Relaxed structures: Na2Mn3Cl8

In Na2Mn3Cl8, one Cl atom in 16 (3-fold site) was replaced by Se, Br or I. All runs used one cell of 26 atoms, in which the atoms and the lattice relaxed.

Na2Mn3Cl8 (R-3m), spin-polarized, relaxed in r2SCAN (VASP):
{"group": "R-3m", "cell": {"a": 7.416, "c": 19.546}, "sites": [["Cl", "6c", 0, 0, 0.0951], ["Cl", "18h", 0.0157, 0.5078, 0.9064], ["Mn", "9d", 0, 0.5, 0.5], ["Na", "6c", 0, 0, 0.3412]]}

Se substituting for Cl (3-fold site) in Na2Mn3Cl8 (R-3m), 1 in 16, spin-polarized, relaxed in r2SCAN (VASP):
{"group": "R3m", "cell": {"a": 7.375, "c": 39.352}, "sites": [["Cl", "3a", 0, 0, 0.4502], ["Cl", "3a", 0, 0, 0.5475], ["Cl", "3a", 0, 0, 0.9519], ["Cl", "9b", 0.0141, 0.507, 0.5469], ["Cl", "9b", 0.0145, 0.5072, 0.0476], ["Cl", "9b", 0.1736, 0.3471, 0.7873], ["Cl", "9b", 0.1741, 0.3483, 0.2867], ["Mn", "9b", 0.0003, 0.5001, 0.25], ["Mn", "9b", 0.008, 0.504, 0.7494], ["Na", "3a", 0, 0, 0.1706], ["Na", "3a", 0, 0, 0.3298], ["Na", "3a", 0, 0, 0.6704], ["Na", "3a", 0, 0, 0.83], ["Se", "3a", 0, 0, 0.0456]]}

Se substituting for Cl (3-fold site) in Na2Mn3Cl8 (R-3m), 1 in 16, spin-polarized, relaxed in PBEsol (Quantum ESPRESSO):
{"group": "R3m", "cell": {"a": 7.303, "c": 39.313}, "sites": [["Cl", "3a", 0, 0, 0.4493], ["Cl", "3a", 0, 0, 0.5481], ["Cl", "3a", 0, 0, 0.9519], ["Cl", "9b", 0.0147, 0.5073, 0.5476], ["Cl", "9b", 0.0149, 0.5075, 0.0481], ["Cl", "9b", 0.1739, 0.3478, 0.7866], ["Cl", "9b", 0.1743, 0.3487, 0.2862], ["Mn", "9b", 0.0001, 0.5, 0.2502], ["Mn", "9b", 0.0086, 0.5043, 0.7491], ["Na", "3a", 0, 0, 0.1704], ["Na", "3a", 0, 0, 0.33], ["Na", "3a", 0, 0, 0.6703], ["Na", "3a", 0, 0, 0.8304], ["Se", "3a", 0, 0, 0.0462]]}

Br substituting for Cl (3-fold site) in Na2Mn3Cl8 (R-3m), 1 in 16, spin-polarized, relaxed in r2SCAN (VASP):
{"group": "R3m", "cell": {"a": 7.443, "c": 39.1}, "sites": [["Br", "3a", 0, 0, 0.9568], ["Cl", "3a", 0, 0, 0.0484], ["Cl", "3a", 0, 0, 0.4524], ["Cl", "3a", 0, 0, 0.5469], ["Cl", "9b", 0.0168, 0.5084, 0.0467], ["Cl", "9b", 0.0171, 0.5085, 0.5466], ["Cl", "9b", 0.1746, 0.3493, 0.7866], ["Cl", "9b", 0.175, 0.35, 0.286], ["Mn", "9b", 0.0023, 0.5011, 0.2495], ["Mn", "9b", 0.167, 0.334, 0.0835], ["Na", "3a", 0, 0, 0.1706], ["Na", "3a", 0, 0, 0.3287], ["Na", "3a", 0, 0, 0.6705], ["Na", "3a", 0, 0, 0.8291]]}

Br substituting for Cl (3-fold site) in Na2Mn3Cl8 (R-3m), 1 in 16, spin-polarized, relaxed in PBEsol (Quantum ESPRESSO):
{"group": "R3m", "cell": {"a": 7.379, "c": 39.008}, "sites": [["Br", "3a", 0, 0, 0.0435], ["Cl", "3a", 0, 0, 0.4527], ["Cl", "3a", 0, 0, 0.5481], ["Cl", "3a", 0, 0, 0.9515], ["Cl", "9b", 0.0172, 0.5086, 0.5474], ["Cl", "9b", 0.0176, 0.5088, 0.0479], ["Cl", "9b", 0.1755, 0.3509, 0.286], ["Cl", "9b", 0.1758, 0.3515, 0.7861], ["Mn", "9b", 0.0004, 0.5002, 0.25], ["Mn", "9b", 0.168, 0.336, 0.0838], ["Na", "3a", 0, 0, 0.171], ["Na", "3a", 0, 0, 0.3295], ["Na", "3a", 0, 0, 0.6711], ["Na", "3a", 0, 0, 0.8293]]}

I substituting for Cl (3-fold site) in Na2Mn3Cl8 (R-3m), 1 in 16, spin-polarized, relaxed in r2SCAN (VASP):
{"group": "R3m", "cell": {"a": 7.481, "c": 39.267}, "sites": [["Cl", "3a", 0, 0, 0.4541], ["Cl", "3a", 0, 0, 0.5476], ["Cl", "3a", 0, 0, 0.9495], ["Cl", "9b", 0.016, 0.508, 0.5466], ["Cl", "9b", 0.018, 0.509, 0.0484], ["Cl", "9b", 0.1757, 0.3515, 0.2864], ["Cl", "9b", 0.1759, 0.3519, 0.7871], ["I", "3a", 0, 0, 0.0381], ["Mn", "9b", 0.0017, 0.5009, 0.2494], ["Mn", "9b", 0.1692, 0.3384, 0.0848], ["Na", "3a", 0, 0, 0.1713], ["Na", "3a", 0, 0, 0.3298], ["Na", "3a", 0, 0, 0.6717], ["Na", "3a", 0, 0, 0.8293]]}

I substituting for Cl (3-fold site) in Na2Mn3Cl8 (R-3m), 1 in 16, spin-polarized, relaxed in PBEsol (Quantum ESPRESSO):
{"group": "R3m", "cell": {"a": 7.414, "c": 39.128}, "sites": [["Cl", "3a", 0, 0, 0.0503], ["Cl", "3a", 0, 0, 0.452], ["Cl", "3a", 0, 0, 0.5463], ["Cl", "9b", 0.0191, 0.5095, 0.0475], ["Cl", "9b", 0.0198, 0.5099, 0.5469], ["Cl", "9b", 0.1754, 0.3508, 0.7861], ["Cl", "9b", 0.1761, 0.3522, 0.2845], ["I", "3a", 0, 0, 0.9615], ["Mn", "9b", 0.0054, 0.5027, 0.2486], ["Mn", "9b", 0.1674, 0.3349, 0.0838], ["Na", "3a", 0, 0, 0.1708], ["Na", "3a", 0, 0, 0.3284], ["Na", "3a", 0, 0, 0.6702], ["Na", "3a", 0, 0, 0.8287]]}
